Relaxed structures: In2GaAl3Sb6

One point defect at a time was put into In2GaAl3Sb6: Sb vacancy (site 1 of 3); Al interstitial; F interstitial. The perfect cell has 24 atoms. Its lattice was held, and the atoms relaxed.

A neutral Sb vacancy (site 1 of 3) in In2GaAl3Sb6 (P-4m2), 24-atom cell, relaxed in r2SCAN:
23
Lattice="-4.4499 4.4499 0 -4.4499 -4.4499 0 4.4499 0 18.8792" pbc="T T T"
Sb -4.453 2.024 1.337
Sb -4.453 -2.39 1.445
In -2.191 -2.293 3.149
In -2.265 2.157 3.149
Sb -6.691 -0.037 4.932
Sb -2.216 -0.037 4.932
Al -4.453 0.056 6.45
Al -0.003 0.074 6.494
Sb -4.453 2.295 8.032
Sb -4.453 -2.104 8.061
Ga -2.212 -2.069 9.601
Ga -2.245 2.381 9.601
Sb -2.046 0.185 11.194
Sb 2.039 0.185 11.194
Al -4.453 0.731 12.111
Al -0.003 0.527 13.235
Sb -0.003 -2.043 14.097
In -2.569 -2.63 15.333
In -1.888 1.82 15.333
Sb -2.282 -0.356 17.159
Sb 2.275 -0.356 17.159
Al -0.003 -0.283 18.664
Al -0.003 4.303 18.748

A neutral Sb vacancy (site 1 of 3) in In2GaAl3Sb6 (P-4m2), 24-atom cell, relaxed in PBEsol:
23
Lattice="-4.4346 4.4346 0 -4.4346 -4.4346 0 4.4346 0 18.7713" pbc="T T T"
Sb -4.438 2.018 1.309
Sb -4.438 -2.375 1.438
In -2.176 -2.29 3.126
In -2.266 2.145 3.126
Sb -6.671 -0.044 4.9
Sb -2.205 -0.044 4.9
Al -4.438 0.053 6.415
Al -0.003 0.078 6.47
Sb -4.438 -2.093 8.033
Sb -4.438 2.281 7.999
Ga -2.2 -2.078 9.569
Ga -2.241 2.357 9.569
Sb -2.017 0.168 11.157
Sb 2.01 0.168 11.157
Al -4.438 0.763 12.024
Al -0.003 0.561 13.186
Sb -0.003 -2.009 14.032
In -2.576 -2.627 15.222
In -1.865 1.808 15.222
Sb -2.275 -0.365 17.034
Sb 2.269 -0.365 17.034
Al -0.003 -0.283 18.537
Al -0.003 4.302 18.628

A neutral Al interstitial in In2GaAl3Sb6 (P-4m2), 24-atom cell, spin-polarized, relaxed in r2SCAN:
25
Lattice="-4.4499 4.4499 0 -4.4499 -4.4499 0 4.4499 0 18.8792" pbc="T T T"
Al -8.79 0 0.009
Al -4.382 0 0.009
Sb -4.361 -2.225 1.48
Sb -4.361 2.225 1.48
In -2.136 -2.224 3.185
In -2.136 2.224 3.185
Sb -6.586 0 4.882
Sb -2.136 0 4.878
Al -4.359 0 6.356
Al 0.087 0 6.356
Sb -4.361 -2.225 7.842
Sb -4.361 2.225 7.842
Ga -2.136 -2.247 9.321
Ga -2.136 2.247 9.321
Sb -2.136 0 10.79
Sb 2.314 0 10.829
Al -4.375 0 12.325
Al 0.103 0 12.325
Sb 0.089 -2.225 13.859
Al -2.136 0 13.858
Sb 0.089 2.225 13.859
In -2.136 -2.289 15.667
In -2.136 2.289 15.667
Sb -2.136 0 17.368
Sb 2.314 0 17.435

A neutral Al interstitial in In2GaAl3Sb6 (P-4m2), 24-atom cell, spin-polarized, relaxed in PBEsol:
25
Lattice="-4.4346 4.4346 0 -4.4346 -4.4346 0 4.4346 0 18.7713" pbc="T T T"
Al -8.726 0 0.012
Al -4.4 0 0.012
Sb -4.346 -2.217 1.475
Sb -4.346 2.217 1.475
In -2.129 -2.206 3.169
In -2.129 2.206 3.169
Sb -6.563 0 4.843
Sb -2.129 0 4.861
Al -4.351 0 6.321
Al 0.094 0 6.321
Sb -4.346 -2.217 7.8
Sb -4.346 2.217 7.8
Ga -2.129 -2.227 9.262
Ga -2.129 2.227 9.262
Sb -2.129 0 10.735
Sb 2.306 0 10.745
Al -4.368 0 12.234
Al 0.111 0 12.233
Sb 0.089 -2.217 13.775
Al -2.129 0 13.828
Sb 0.089 2.217 13.775
In -2.129 -2.333 15.581
In -2.129 2.333 15.581
Sb -2.129 0 17.213
Sb 2.306 0 17.389

A neutral F interstitial in In2GaAl3Sb6 (P-4m2), 24-atom cell, relaxed in r2SCAN:
25
Lattice="-4.4499 4.4499 0 -4.4499 -4.4499 0 4.4499 0 18.8792" pbc="T T T"
Al -4.539 -0.025 0.075
Sb -4.539 -2.444 1.279
Sb -4.539 2.18 1.628
In -2.447 -2.223 3.142
In -2.181 2.227 3.142
Sb -6.759 0.005 4.881
Sb -2.319 0.005 4.881
Al -4.539 0.015 6.373
Al -0.089 -0.031 6.366
Sb -4.539 -2.227 7.862
Sb -4.539 2.224 7.902
Ga -2.325 -2.214 9.379
Ga -2.303 2.236 9.379
Sb -2.308 0.016 10.872
Sb 2.13 0.016 10.872
Al -4.539 0.023 12.374
Al -0.089 0.016 12.402
Sb -0.089 -2.213 13.879
Sb -0.089 2.266 13.87
In -2.321 -2.101 15.632
In -2.307 2.349 15.632
Sb -2.215 0.132 17.348
Sb 2.037 0.132 17.348
F -0.089 2.479 17.298
Al -0.089 3.829 18.4

A neutral F interstitial in In2GaAl3Sb6 (P-4m2), 24-atom cell, relaxed in PBEsol:
25
Lattice="-4.4346 4.4346 0 -4.4346 -4.4346 0 4.4346 0 18.7713" pbc="T T T"
Al -4.523 -0.013 0.084
Sb -4.523 -2.468 1.226
Sb -4.523 2.173 1.651
In -2.466 -2.219 3.115
In -2.146 2.216 3.115
Sb -6.734 0 4.84
Sb -2.312 0 4.84
Al -4.523 0.02 6.332
Al -0.089 -0.04 6.321
Sb -4.523 -2.223 7.807
Sb -4.523 2.214 7.86
Ga -2.32 -2.204 9.323
Ga -2.292 2.231 9.323
Sb -2.299 0.018 10.808
Sb 2.122 0.018 10.808
Al -4.523 0.021 12.304
Al -0.089 0.022 12.334
Sb -0.089 -2.204 13.798
Sb -0.089 2.26 13.807
In -2.302 -2.078 15.543
In -2.31 2.357 15.543
F -0.089 2.442 17.23
Sb -2.213 0.146 17.252
Sb 2.035 0.146 17.252
Al -0.089 3.818 18.319
